Relaxed structures: Be3B2O6

A uniaxial stress strained Be3B2O6 along [100]. Positive strain is tensile. The atoms and the rest of the lattice relaxed, so that the only stress is the imposed one.

Be3B2O6 (P42/mnm), -1% uniaxial strain along [100], relaxed in PBEsol (VASP):
{"group": "Pnnm", "cell": {"a": 4.293, "b": 4.364, "c": 8.087}, "sites": [["B", "4g", 0.1506, 0.1583, 0.5], ["Be", "2a", 0, 0, 0], ["Be", "4f", 0, 0.5, 0.2479], ["O", "4g", 0.1899, 0.8234, 0.5], ["O", "8h", 0.2162, 0.7933, 0.1487]]}

Be3B2O6 (P42/mnm), -2% uniaxial strain along [100], relaxed in PBEsol (VASP):
{"group": "Pnnm", "cell": {"a": 4.25, "b": 4.392, "c": 8.085}, "sites": [["B", "4g", 0.147, 0.1619, 0.5], ["Be", "2a", 0, 0, 0], ["Be", "4f", 0, 0.5, 0.2458], ["O", "4g", 0.1965, 0.8294, 0.5], ["O", "8h", 0.2206, 0.7976, 0.1487]]}

Be3B2O6 (P42/mnm), -3% uniaxial strain along [100], relaxed in PBEsol (VASP):
{"group": "Pnnm", "cell": {"a": 4.207, "b": 4.421, "c": 8.078}, "sites": [["B", "4g", 0.1436, 0.165, 0.5], ["Be", "2a", 0, 0, 0], ["Be", "4f", 0, 0.5, 0.2436], ["O", "4g", 0.2026, 0.8351, 0.5], ["O", "8h", 0.2245, 0.8015, 0.1486]]}

Be3B2O6 (P42/mnm), -3% uniaxial strain along [100], other dimensions held, relaxed in PBEsol (VASP):
{"group": "Pnnm", "cell": {"a": 4.207, "b": 4.337, "c": 8.082}, "sites": [["B", "4g", 0.1485, 0.1615, 0.5], ["Be", "2a", 0, 0, 0], ["Be", "4f", 0, 0.5, 0.2458], ["O", "4g", 0.1972, 0.8258, 0.5], ["O", "8h", 0.2193, 0.7963, 0.1491]]}
